Relaxed structures: TaNbFe4In2

Biaxial strain was applied to TaNbFe4In2 in the (0001) plane. Positive strain is tensile. Indices refer to the conventional cell of the ordered crystal (R-3m). On the cubic axes of the simpler crystal in which Nb and Ta aren't told apart, (0001) is of the type {111}. The atoms and the rest of the lattice relaxed, so that the only stress is the imposed one.

TaNbFe4In2 (R-3m), -1.2% biaxial strain in the (0001) plane, relaxed in PBE (Quantum ESPRESSO):
{"group": "R-3m", "cell": {"a": 4.277, "c": 21.402}, "sites": [["Fe", "6c", 0, 0, 0.1252], ["Fe", "6c", 0, 0, 0.3744], ["In", "6c", 0, 0, 0.2498], ["Nb", "3b", 0, 0, 0.5], ["Ta", "3a", 0, 0, 0]]}

TaNbFe4In2 (R-3m), +1.2% biaxial strain in the (0001) plane, relaxed in PBE (Quantum ESPRESSO):
{"group": "R-3m", "cell": {"a": 4.381, "c": 21.032}, "sites": [["Fe", "6c", 0, 0, 0.1244], ["Fe", "6c", 0, 0, 0.3752], ["In", "6c", 0, 0, 0.2498], ["Nb", "3b", 0, 0, 0.5], ["Ta", "3a", 0, 0, 0]]}

TaNbFe4In2 (R-3m), +2.4% biaxial strain in the (0001) plane, relaxed in PBE (Quantum ESPRESSO):
{"group": "R-3m", "cell": {"a": 4.433, "c": 20.878}, "sites": [["Fe", "6c", 0, 0, 0.124], ["Fe", "6c", 0, 0, 0.3756], ["In", "6c", 0, 0, 0.2498], ["Nb", "3b", 0, 0, 0.5], ["Ta", "3a", 0, 0, 0]]}

TaNbFe4In2 (R-3m), +2.4% biaxial strain in the (0001) plane, other dimensions held, relaxed in PBE (Quantum ESPRESSO):
{"group": "R-3m", "cell": {"a": 4.433, "c": 21.21}, "sites": [["Fe", "6c", 0, 0, 0.1242], ["Fe", "6c", 0, 0, 0.3752], ["In", "6c", 0, 0, 0.2498], ["Nb", "3b", 0, 0, 0.5], ["Ta", "3a", 0, 0, 0]]}
